Relaxed structures: LaB3O6

In LaB3O6, one O atom in 36 (site 1 of 3) was replaced by H, As or Se. All runs used one cell of 60 atoms, in which the atoms and the lattice relaxed.

H substituting for O (site 1 of 3) in LaB3O6 (C2/c), 1 in 36, spin-polarized, relaxed in HSE06:
60
Lattice="-5.9913 -0.0066 -5.1129 -0.0561 -8.1687 0.0548 -8.9672 3.9892 5.2771" pbc="T T T"
O -5.958 -0.877 -3.961
La -6.995 -6.508 -3.779
B -7.07 -1.869 -3.807
B -4.984 -0.574 -2.993
O -4.083 -1.548 -2.587
O -5.03 -7.483 -2.519
O -10.082 -3.489 -2.454
O -6.901 -2.543 -2.517
O -9.058 -5.67 -2.42
O -5.897 -4.718 -2.386
B -5.993 -3.448 -2.007
B -11.088 0.455 -1.976
O -2.752 -3.105 -1.46
O -7.764 0.844 -1.447
B -3.905 -2.236 -1.345
La -3.986 -5.81 -1.197
La -9.019 -1.731 -1.197
B -8.938 1.736 -1.25
O -5.109 -2.977 -0.966
O -10.116 0.87 -1.047
B -1.929 -3.529 -0.392
B -6.951 0.49 -0.345
B -11.954 -3.623 -0.238
O -2.784 0.582 -0.076
O -8.903 -5.695 0.051
O -2.096 -4.772 0.053
O -7.936 -3.483 0.072
O -0.982 -2.658 0.094
O -13.944 -1.57 0.109
O -7.092 -0.736 0.148
O -12.88 0.594 0.117
O -6.061 1.441 0.1
O -12.068 -4.883 0.173
O -11.046 -2.709 0.24
B -3.23 -0.602 0.439
B -8.032 -4.732 0.518
B -13.016 -0.651 0.565
H -4.421 -0.717 0.638
O -4.833 -5.136 1.192
O -9.83 -1.014 1.232
B -6.024 -5.993 1.399
La -6.064 -2.499 1.446
B -10.994 -1.916 1.444
O -2.4 -1.242 1.418
La -10.919 1.555 1.376
O -7.192 -5.092 1.589
O -12.183 -1.057 1.619
B -3.978 -4.733 2.229
B -8.947 -0.664 2.268
O -5.91 1.425 2.578
O -10.897 -2.625 2.703
O -8.113 -1.65 2.747
O -8.985 0.597 2.687
O -9.913 3.315 2.668
O -5.168 -0.846 2.925
B -10.052 -3.606 3.177
O -6.824 -3.216 3.838
B -8.013 -2.354 4.011
La -7.982 2.35 3.969
O -9.172 -3.245 4.218

H substituting for O (site 1 of 3) in LaB3O6 (C2/c), 1 in 36, spin-polarized, relaxed in PBEsol:
60
Lattice="-5.9696 -0.0035 -5.1345 -0.0596 -8.1381 0.0644 -8.8554 3.9628 5.2041" pbc="T T T"
O -5.914 -0.856 -4
La -6.969 -6.514 -3.804
B -7.029 -1.855 -3.84
B -4.942 -0.561 -3.017
O -4.05 -1.547 -2.596
O -4.992 -7.434 -2.529
O -8.998 -5.678 -2.474
O -9.991 -3.468 -2.472
O -6.859 -2.502 -2.531
O -5.888 -4.708 -2.412
B -5.971 -3.434 -2.02
B -11.025 0.443 -2.031
O -2.719 -3.103 -1.461
O -7.692 0.807 -1.502
B -3.867 -2.225 -1.345
B -8.869 1.708 -1.302
La -3.969 -5.763 -1.212
La -8.95 -1.698 -1.246
O -10.044 0.836 -1.09
O -5.072 -2.977 -0.969
B -1.893 -3.535 -0.391
B -6.881 0.476 -0.382
B -11.839 -3.622 -0.3
O -2.785 0.563 -0.147
O -8.835 -5.69 0.009
O -7.868 -3.461 -0.002
O -13.825 -1.584 0.041
O -12.766 0.599 0.007
O -11.947 -4.881 0.136
O -2.073 -4.778 0.066
O -0.938 -2.663 0.094
O -7.024 -0.746 0.137
O -5.999 1.449 0.053
O -10.947 -2.679 0.169
B -3.22 -0.642 0.359
B -7.973 -4.708 0.468
B -12.908 -0.641 0.486
H -4.431 -0.756 0.568
O -4.782 -5.084 1.154
O -9.721 -0.991 1.16
La -10.812 1.518 1.312
B -5.969 -5.956 1.367
La -5.992 -2.519 1.404
B -10.889 -1.893 1.381
O -2.389 -1.237 1.386
O -7.14 -5.052 1.56
O -12.075 -1.018 1.562
B -3.92 -4.713 2.207
B -8.831 -0.658 2.207
O -5.843 1.439 2.543
O -10.794 -2.6 2.643
O -8.862 0.605 2.638
O -9.837 3.279 2.597
O -8.022 -1.671 2.689
O -5.133 -0.864 2.874
B -9.976 -3.608 3.128
O -6.736 -3.245 3.782
La -7.883 2.364 3.908
B -7.92 -2.367 3.958
O -9.083 -3.261 4.174

H substituting for O (site 1 of 3) in LaB3O6 (C2/c), 1 in 36, spin-polarized, relaxed in r2SCAN:
60
Lattice="-5.9923 -0.0115 -5.1455 -0.0694 -8.1731 0.0629 -8.9093 3.9709 5.245" pbc="T T T"
O -5.945 -0.877 -3.995
La -6.993 -6.536 -3.812
B -7.067 -1.862 -3.843
O -8.384 -1.219 -3.722
B -4.969 -0.583 -3.019
O -6.901 -2.542 -2.552
O -4.094 -1.581 -2.609
O -5.009 -7.495 -2.536
O -9.052 -5.707 -2.46
O -10.03 -3.501 -2.489
O -5.928 -4.741 -2.442
B -6.015 -3.472 -2.049
B -11.071 0.429 -2.017
O -2.756 -3.131 -1.468
O -7.727 0.82 -1.48
B -3.919 -2.265 -1.362
B -8.91 1.713 -1.29
La -3.995 -5.787 -1.218
La -8.995 -1.73 -1.22
O -10.087 0.839 -1.09
O -5.121 -3.032 -0.999
B -1.932 -3.535 -0.389
B -6.911 0.479 -0.373
B -11.91 -3.651 -0.279
O -2.772 0.589 -0.113
O -8.889 -5.716 0.019
O -7.907 -3.503 0.028
O -13.897 -1.601 0.044
O -12.848 0.576 0.049
O -12.029 -4.91 0.144
O -2.096 -4.774 0.074
O -0.995 -2.644 0.089
O -7.045 -0.745 0.134
O -6.029 1.446 0.068
O -11.005 -2.731 0.203
B -8.017 -4.75 0.487
B -12.978 -0.671 0.502
B -3.23 -0.56 0.458
H -4.417 -0.665 0.662
O -4.822 -5.126 1.186
O -9.784 -1.026 1.192
La -10.878 1.518 1.337
B -6.008 -6.002 1.384
La -6.016 -2.525 1.416
B -10.954 -1.931 1.404
O -7.188 -5.109 1.573
O -12.145 -1.065 1.567
B -3.951 -4.743 2.223
B -8.897 -0.686 2.236
O -5.871 1.414 2.552
O -9.891 3.296 2.624
O -10.851 -2.628 2.672
O -8.073 -1.687 2.709
O -8.929 0.574 2.665
O -5.174 -0.872 2.94
B -10.023 -3.627 3.145
O -6.772 -3.249 3.815
La -7.938 2.35 3.937
B -7.964 -2.383 3.978
O -9.127 -3.28 4.184

H substituting for O (site 1 of 3) in LaB3O6 (C2/c), 1 in 36, spin-polarized, relaxed in r2SCAN+D4:
60
Lattice="-5.9768 -0.0118 -5.1435 -0.0727 -8.1541 0.0664 -8.8622 3.9552 5.2152" pbc="T T T"
O -5.923 -0.875 -3.999
La -6.977 -6.531 -3.813
B -7.046 -1.857 -3.845
O -8.361 -1.212 -3.73
B -4.949 -0.582 -3.022
O -6.88 -2.531 -2.553
O -4.079 -1.58 -2.606
O -4.992 -7.475 -2.537
O -9.023 -5.704 -2.471
O -9.985 -3.493 -2.497
O -5.923 -4.736 -2.448
B -6.002 -3.468 -2.052
B -11.035 0.422 -2.028
O -2.742 -3.128 -1.467
O -7.695 0.809 -1.491
B -3.905 -2.265 -1.361
B -8.876 1.703 -1.303
La -3.987 -5.767 -1.221
La -8.961 -1.723 -1.231
O -10.051 0.829 -1.102
O -5.104 -3.037 -1.004
B -1.921 -3.533 -0.387
B -6.879 0.474 -0.383
B -11.859 -3.65 -0.296
O -2.765 0.582 -0.133
O -8.858 -5.706 0.006
O -7.874 -3.496 0.009
O -13.844 -1.603 0.021
O -12.796 0.572 0.022
O -11.98 -4.905 0.132
O -2.09 -4.768 0.079
O -0.986 -2.642 0.09
O -7.012 -0.747 0.128
O -6.001 1.444 0.054
O -10.957 -2.728 0.185
B -3.225 -0.563 0.443
B -7.989 -4.739 0.473
B -12.929 -0.671 0.478
H -4.412 -0.663 0.65
O -4.803 -5.109 1.177
O -9.739 -1.023 1.172
La -10.829 1.505 1.316
B -5.985 -5.987 1.374
La -5.983 -2.527 1.401
B -10.907 -1.928 1.384
O -12.098 -1.063 1.546
O -7.164 -5.096 1.562
B -3.928 -4.733 2.213
B -8.85 -0.687 2.214
O -5.843 1.411 2.537
O -8.878 0.571 2.643
O -9.853 3.28 2.599
O -10.804 -2.621 2.651
O -8.035 -1.693 2.686
O -5.157 -0.877 2.927
B -9.984 -3.626 3.125
O -6.734 -3.251 3.794
La -7.897 2.347 3.913
B -7.925 -2.386 3.955
O -9.086 -3.283 4.162

As substituting for O (site 1 of 3) in LaB3O6 (C2/c), 1 in 36, spin-polarized, relaxed in HSE06:
60
Lattice="-6.0974 -0.0726 -5.0801 -0.1279 -8.1885 0.0345 -9.3188 3.9325 5.5227" pbc="T T T"
O -5.733 -1.283 -3.977
B -7.039 -1.919 -3.773
La -7.349 -6.486 -3.64
O -8.06 -0.855 -3.597
B -4.907 -0.634 -3.066
O -3.784 -1.354 -2.665
O -5.299 -7.585 -2.616
O -7.125 -2.719 -2.557
O -9.489 -5.776 -2.283
B -6.207 -3.696 -2.23
O -10.593 -3.636 -2.173
O -6.513 -4.991 -2.065
O -4.863 -3.457 -2.055
B -11.36 0.391 -1.764
O -2.581 -3.122 -1.71
B -3.876 -2.451 -1.734
La -4.261 -5.842 -1.236
O -8.02 0.831 -1.245
B -9.206 1.68 -1.079
La -9.392 -1.864 -0.974
O -13.34 -3.107 -0.805
O -10.366 0.769 -0.839
B -2.023 -3.487 -0.458
B -7.287 0.42 -0.107
B -12.376 -3.679 0.041
O -2.361 -4.661 0.075
O -1.114 -2.58 0.055
As -4.401 -1.738 0.138
O -3.158 -7.377 0.2
O -9.251 -5.724 0.19
O -12.469 -4.988 0.246
O -8.295 -3.516 0.312
O -6.309 1.286 0.342
O -14.646 -1.438 0.412
O -7.571 -0.79 0.401
O -13.116 0.424 0.395
O -11.362 -2.879 0.544
B -2.972 -0.436 0.604
B -8.367 -4.797 0.695
B -13.489 -0.771 0.849
O -5.166 -5.161 1.297
B -6.321 -6.067 1.546
La -11.129 1.603 1.535
O -10.395 -1.018 1.566
O -7.516 -5.179 1.749
B -11.462 -2.05 1.741
O -12.779 -1.431 1.846
La -6.626 -2.563 1.9
B -4.336 -4.781 2.374
B -9.413 -0.699 2.512
O -9.222 0.585 2.801
O -6.081 1.442 2.799
O -10.172 -4.847 2.952
O -11.328 -2.734 3.022
O -8.669 -1.728 3.054
O -5.338 -0.842 3.053
B -10.395 -3.642 3.473
La -8.233 2.213 4.212
B -8.533 -2.305 4.404
O -9.63 -3.266 4.613

As substituting for O (site 1 of 3) in LaB3O6 (C2/c), 1 in 36, spin-polarized, relaxed in PBEsol:
60
Lattice="-6.0839 -0.0714 -5.0869 -0.1323 -8.1609 0.0419 -9.2112 3.9071 5.4251" pbc="T T T"
O -5.699 -1.287 -3.966
B -7.02 -1.9 -3.781
La -7.32 -6.468 -3.65
O -8.031 -0.822 -3.609
B -4.866 -0.619 -3.065
O -3.734 -1.337 -2.658
O -5.265 -7.532 -2.617
O -7.146 -2.712 -2.568
O -9.438 -5.789 -2.344
B -6.217 -3.687 -2.235
O -10.507 -3.616 -2.207
O -4.864 -3.436 -2.099
O -6.516 -4.987 -2.044
B -11.308 0.369 -1.82
O -2.574 -3.174 -1.726
B -3.854 -2.457 -1.749
O -7.953 0.791 -1.307
La -4.24 -5.791 -1.244
B -9.14 1.648 -1.141
La -9.314 -1.84 -1.045
O -13.244 -3.119 -0.875
O -10.296 0.727 -0.894
B -2.018 -3.478 -0.446
B -7.209 0.402 -0.158
B -12.263 -3.689 -0.037
O -1.109 -2.545 0.035
O -9.188 -5.725 0.134
O -2.355 -4.643 0.128
As -4.358 -1.759 0.13
O -3.152 -7.337 0.166
O -12.354 -5.005 0.169
O -8.238 -3.498 0.242
O -14.57 -1.436 0.332
O -13.018 0.428 0.278
O -6.239 1.293 0.278
O -7.485 -0.809 0.369
O -11.244 -2.884 0.463
B -8.316 -4.779 0.639
B -2.955 -0.427 0.574
B -13.399 -0.765 0.751
O -5.12 -5.11 1.239
La -11.025 1.566 1.449
B -6.266 -6.039 1.497
O -10.291 -1.006 1.467
O -7.468 -5.156 1.71
B -11.36 -2.043 1.652
O -12.683 -1.427 1.75
La -6.565 -2.596 1.844
B -4.275 -4.761 2.326
B -9.306 -0.701 2.426
O -9.102 0.586 2.724
O -6.014 1.447 2.745
O -10.089 -4.847 2.844
O -11.231 -2.709 2.949
O -8.593 -1.754 2.978
O -5.316 -0.87 2.998
B -10.312 -3.645 3.389
La -8.143 2.225 4.125
B -8.453 -2.319 4.336
O -9.545 -3.298 4.548

As substituting for O (site 1 of 3) in LaB3O6 (C2/c), 1 in 36, spin-polarized, relaxed in r2SCAN:
60
Lattice="-6.0979 -0.0711 -5.0944 -0.1306 -8.1931 0.0405 -9.2689 3.9266 5.4764" pbc="T T T"
O -5.744 -1.264 -3.965
B -7.05 -1.911 -3.778
La -7.331 -6.501 -3.645
O -8.09 -0.861 -3.595
B -4.892 -0.626 -3.066
O -3.767 -1.357 -2.68
O -5.268 -7.575 -2.608
O -7.147 -2.724 -2.567
O -9.47 -5.803 -2.326
B -6.224 -3.7 -2.237
O -10.55 -3.645 -2.196
O -4.874 -3.451 -2.106
O -6.531 -4.993 -2.042
B -3.877 -2.461 -1.754
B -11.343 0.381 -1.805
O -2.59 -3.16 -1.707
O -7.984 0.814 -1.28
La -4.247 -5.818 -1.232
B -9.176 1.666 -1.123
La -9.343 -1.851 -1.034
O -10.335 0.749 -0.883
O -13.307 -3.128 -0.835
B -2.017 -3.49 -0.447
B -7.249 0.415 -0.134
B -12.326 -3.694 0.002
O -1.118 -2.56 0.049
O -9.222 -5.735 0.148
O -2.346 -4.656 0.116
As -4.407 -1.734 0.111
O -3.145 -7.383 0.178
O -12.407 -5.009 0.197
O -8.265 -3.522 0.264
O -13.087 0.425 0.325
O -6.267 1.289 0.304
O -14.619 -1.445 0.37
O -7.539 -0.787 0.394
O -11.314 -2.89 0.504
B -2.98 -0.436 0.587
B -8.342 -4.801 0.653
B -13.455 -0.769 0.792
O -5.14 -5.149 1.268
B -6.292 -6.07 1.518
O -10.342 -1.02 1.518
La -11.082 1.578 1.483
O -7.497 -5.188 1.718
B -11.417 -2.05 1.692
O -12.734 -1.422 1.788
La -6.597 -2.593 1.873
B -4.301 -4.788 2.351
B -9.362 -0.706 2.474
O -9.164 0.579 2.768
O -6.043 1.447 2.765
O -10.146 -4.85 2.892
O -11.288 -2.723 2.986
O -8.635 -1.746 3.024
O -5.341 -0.856 3.036
B -10.367 -3.649 3.43
La -8.193 2.236 4.168
B -8.5 -2.32 4.377
O -9.598 -3.291 4.58

As substituting for O (site 1 of 3) in LaB3O6 (C2/c), 1 in 36, spin-polarized, relaxed in r2SCAN+D4:
60
Lattice="-6.0844 -0.0719 -5.086 -0.1349 -8.1734 0.0443 -9.2272 3.9088 5.4427" pbc="T T T"
O -5.738 -1.257 -3.951
B -7.041 -1.907 -3.768
La -7.312 -6.49 -3.637
O -8.085 -0.862 -3.58
B -4.877 -0.622 -3.059
O -3.752 -1.354 -2.679
O -5.251 -7.551 -2.598
O -7.142 -2.722 -2.56
O -9.443 -5.802 -2.337
B -6.219 -3.696 -2.23
O -10.51 -3.638 -2.204
O -4.868 -3.443 -2.118
O -6.525 -4.985 -2.021
B -3.869 -2.461 -1.756
B -11.309 0.37 -1.815
O -2.587 -3.17 -1.705
O -7.95 0.802 -1.291
La -4.237 -5.796 -1.227
La -9.307 -1.847 -1.052
B -9.143 1.653 -1.136
O -10.297 0.733 -0.896
O -13.26 -3.121 -0.842
B -2.015 -3.483 -0.441
B -7.216 0.405 -0.145
B -12.278 -3.695 -0.013
O -1.12 -2.548 0.048
O -9.196 -5.726 0.133
O -2.344 -4.643 0.134
As -4.401 -1.729 0.1
O -3.134 -7.366 0.169
O -12.363 -5.01 0.173
O -8.234 -3.516 0.247
O -13.041 0.419 0.298
O -6.234 1.279 0.289
O -14.582 -1.441 0.352
O -7.509 -0.792 0.388
O -11.262 -2.9 0.49
B -8.316 -4.793 0.637
B -2.976 -0.435 0.58
B -13.413 -0.771 0.768
O -5.123 -5.132 1.253
B -6.269 -6.06 1.505
O -10.302 -1.021 1.493
La -11.038 1.564 1.458
O -7.476 -5.182 1.705
B -11.374 -2.052 1.669
O -12.692 -1.43 1.758
La -6.572 -2.6 1.859
B -4.279 -4.778 2.334
B -9.322 -0.709 2.448
O -9.119 0.573 2.742
O -6.014 1.441 2.747
O -10.114 -4.846 2.866
O -11.247 -2.716 2.967
O -8.606 -1.753 3.003
O -5.326 -0.864 3.018
B -10.332 -3.648 3.409
La -8.158 2.229 4.139
B -8.468 -2.321 4.356
O -9.56 -3.298 4.558

Se substituting for O (site 1 of 3) in LaB3O6 (C2/c), 1 in 36, relaxed in HSE06:
60
Lattice="-6.1034 -0.1157 -5.1069 -0.1935 -8.1925 0.0413 -9.208 3.86 5.4421" pbc="T T T"
O -6.061 -1.043 -3.985
La -7.215 -6.557 -3.733
B -7.113 -2.053 -3.724
O -8.412 -1.353 -3.53
B -5 -0.685 -3.149
O -5.128 -7.596 -2.756
O -4.067 -1.667 -2.835
O -6.939 -2.733 -2.454
O -9.488 -5.86 -2.382
O -10.535 -3.691 -2.319
O -6.447 -5.075 -2.164
B -6.124 -3.783 -2.111
B -11.321 0.321 -1.849
O -4.85 -3.594 -1.611
B -3.968 -2.457 -1.632
O -2.607 -2.887 -1.514
O -7.96 0.754 -1.346
La -4.263 -6.021 -1.169
B -9.149 1.611 -1.183
La -9.337 -1.914 -1.084
O -10.322 0.711 -0.931
B -2.017 -3.516 -0.401
Se -4.67 -1.27 -0.092
B -7.29 0.391 -0.15
O -2.381 -4.738 -0.015
B -12.339 -3.763 -0.048
O -9.252 -5.796 0.103
O -12.494 -5.054 0.228
O -8.244 -3.599 0.194
O -0.997 -2.777 0.198
O -2.671 0.659 0.167
O -14.495 -1.622 0.28
O -13.095 0.34 0.253
O -6.34 1.292 0.301
O -7.623 -0.786 0.397
O -11.365 -2.933 0.478
B -8.375 -4.86 0.614
B -3.002 -0.536 0.621
B -13.412 -0.858 0.739
O -5.203 -5.214 1.271
B -6.384 -6.097 1.526
O -10.316 -1.095 1.47
La -11.109 1.494 1.469
O -7.572 -5.215 1.726
B -11.411 -2.093 1.669
La -6.518 -2.615 1.756
O -12.692 -1.394 1.808
B -4.32 -4.817 2.307
B -9.328 -0.76 2.408
O -9.208 0.523 2.747
O -6.064 1.407 2.761
O -11.261 -2.778 2.947
O -8.538 -1.766 2.925
O -10.054 3.235 2.854
O -5.278 -0.864 2.973
B -10.35 -3.719 3.373
O -7.111 -3.108 4.1
La -8.194 2.174 4.129
B -8.389 -2.385 4.24
O -9.477 -3.36 4.43

Se substituting for O (site 1 of 3) in LaB3O6 (C2/c), 1 in 36, relaxed in PBEsol:
60
Lattice="-6.0979 -0.1254 -5.1121 -0.2238 -8.1707 0.0616 -9.0793 3.7985 5.3125" pbc="T T T"
O -6.092 -1.016 -3.985
La -7.184 -6.559 -3.743
B -7.107 -2.073 -3.732
O -8.442 -1.43 -3.583
B -4.987 -0.7 -3.176
O -4.117 -1.743 -2.851
O -5.07 -7.578 -2.798
O -9.451 -5.902 -2.452
O -10.449 -3.697 -2.391
O -6.924 -2.723 -2.441
O -6.427 -5.085 -2.166
B -6.122 -3.784 -2.064
B -11.28 0.267 -1.913
B -3.989 -2.452 -1.593
O -4.876 -3.592 -1.47
O -2.619 -2.863 -1.472
O -7.896 0.686 -1.435
B -9.086 1.556 -1.266
La -4.261 -6.039 -1.166
La -9.291 -1.926 -1.141
O -10.259 0.654 -1.004
B -2.01 -3.526 -0.381
Se -4.686 -1.14 -0.155
B -7.242 0.36 -0.21
B -12.244 -3.813 -0.135
O -9.215 -5.828 0.046
O -2.391 -4.748 0.011
O -8.183 -3.622 0.094
O -12.974 0.29 0.101
O -2.562 0.631 0.102
O -12.435 -5.103 0.161
O -0.95 -2.806 0.201
O -14.389 -1.673 0.163
O -6.312 1.299 0.223
O -11.256 -2.992 0.397
O -7.576 -0.81 0.369
B -8.341 -4.874 0.551
B -13.303 -0.899 0.616
B -2.977 -0.54 0.574
O -5.187 -5.203 1.22
O -10.21 -1.127 1.34
La -11.019 1.421 1.374
B -6.37 -6.092 1.486
La -6.431 -2.662 1.649
B -11.306 -2.125 1.573
O -7.56 -5.207 1.697
O -12.589 -1.412 1.714
B -4.271 -4.823 2.245
B -9.206 -0.796 2.279
O -9.104 0.487 2.648
O -6.012 1.383 2.694
O -9.995 3.16 2.743
O -8.437 -1.823 2.803
O -11.143 -2.779 2.869
O -5.249 -0.912 2.907
B -10.263 -3.764 3.284
O -6.982 -3.131 3.987
La -8.11 2.137 4.024
B -8.272 -2.432 4.123
O -9.341 -3.437 4.32

Se substituting for O (site 1 of 3) in LaB3O6 (C2/c), 1 in 36, relaxed in r2SCAN:
60
Lattice="-6.1092 -0.1183 -5.1173 -0.2092 -8.2063 0.056 -9.1567 3.8377 5.3839" pbc="T T T"
O -6.078 -1.036 -3.989
La -7.21 -6.578 -3.735
B -7.118 -2.065 -3.73
O -8.432 -1.383 -3.561
B -4.993 -0.695 -3.169
O -5.091 -7.613 -2.786
O -4.096 -1.709 -2.843
O -9.485 -5.905 -2.422
O -10.502 -3.719 -2.351
O -6.938 -2.73 -2.447
O -6.464 -5.084 -2.156
B -6.136 -3.791 -2.086
B -11.319 0.293 -1.889
B -3.983 -2.466 -1.618
O -4.871 -3.601 -1.545
O -2.617 -2.884 -1.486
O -7.939 0.722 -1.392
La -4.27 -6.047 -1.161
B -9.13 1.588 -1.232
La -9.327 -1.922 -1.111
O -10.305 0.686 -0.98
B -2.021 -3.53 -0.381
B -7.276 0.38 -0.18
B -12.312 -3.8 -0.086
Se -4.676 -1.213 -0.116
O -2.394 -4.751 0.009
O -9.245 -5.829 0.07
O -8.23 -3.628 0.142
O -2.611 0.641 0.125
O -12.469 -5.094 0.198
O -0.981 -2.799 0.207
O -14.456 -1.653 0.225
O -13.059 0.314 0.172
O -6.332 1.301 0.254
O -11.337 -2.967 0.44
O -7.61 -0.789 0.389
B -8.371 -4.885 0.579
B -2.985 -0.537 0.598
B -13.375 -0.88 0.677
O -5.203 -5.227 1.249
O -10.27 -1.122 1.412
La -11.077 1.454 1.42
B -6.386 -6.119 1.507
B -11.376 -2.113 1.624
O -7.579 -5.235 1.707
La -6.482 -2.655 1.703
O -12.654 -1.394 1.763
B -4.302 -4.843 2.282
B -9.28 -0.785 2.357
O -9.167 0.496 2.711
O -6.042 1.393 2.722
O -10.044 3.218 2.795
O -11.221 -2.783 2.912
O -8.501 -1.802 2.877
O -5.288 -0.893 2.956
B -10.326 -3.748 3.332
O -7.066 -3.145 4.057
La -8.163 2.17 4.081
B -8.344 -2.419 4.194
O -9.432 -3.403 4.383
